Relaxed structures: Ti2NbN3

Biaxial strain was applied to Ti2NbN3 in the (0001) plane. Positive strain is tensile. Indices refer to the conventional cell of the ordered crystal (P-3m1). On the cubic axes of the simpler crystal in which Ti and Nb aren't told apart, (0001) is of the type {111}. The atoms and the rest of the lattice relaxed, so that the only stress is the imposed one.

Ti2NbN3 (P-3m1), -0.5% biaxial strain in the (0001) plane, relaxed in PBE (GPAW):
{"group": "P-3m1", "cell": {"a": 3.021, "c": 7.536}, "sites": [["N", "1b", 0, 0, 0.5], ["N", "2d", "1/3", "2/3", 0.8221], ["Nb", "1a", 0, 0, 0], ["Ti", "2d", "1/3", "2/3", 0.3366]]}

Ti2NbN3 (P-3m1), -1% biaxial strain in the (0001) plane, relaxed in PBE (GPAW):
{"group": "P-3m1", "cell": {"a": 3.006, "c": 7.571}, "sites": [["N", "1b", 0, 0, 0.5], ["N", "2d", "1/3", "2/3", 0.8217], ["Nb", "1a", 0, 0, 0], ["Ti", "2d", "1/3", "2/3", 0.337]]}

Ti2NbN3 (P-3m1), -1.5% biaxial strain in the (0001) plane, relaxed in PBE (GPAW):
{"group": "P-3m1", "cell": {"a": 2.991, "c": 7.609}, "sites": [["N", "1b", 0, 0, 0.5], ["N", "2d", "1/3", "2/3", 0.8212], ["Nb", "1a", 0, 0, 0], ["Ti", "2d", "1/3", "2/3", 0.3375]]}

Ti2NbN3 (P-3m1), -1.5% biaxial strain in the (0001) plane, other dimensions held, relaxed in PBE (GPAW):
{"group": "P-3m1", "cell": {"a": 2.991, "c": 7.503}, "sites": [["N", "1b", 0, 0, 0.5], ["N", "2d", "1/3", "2/3", 0.8215], ["Nb", "1a", 0, 0, 0], ["Ti", "2d", "1/3", "2/3", 0.337]]}
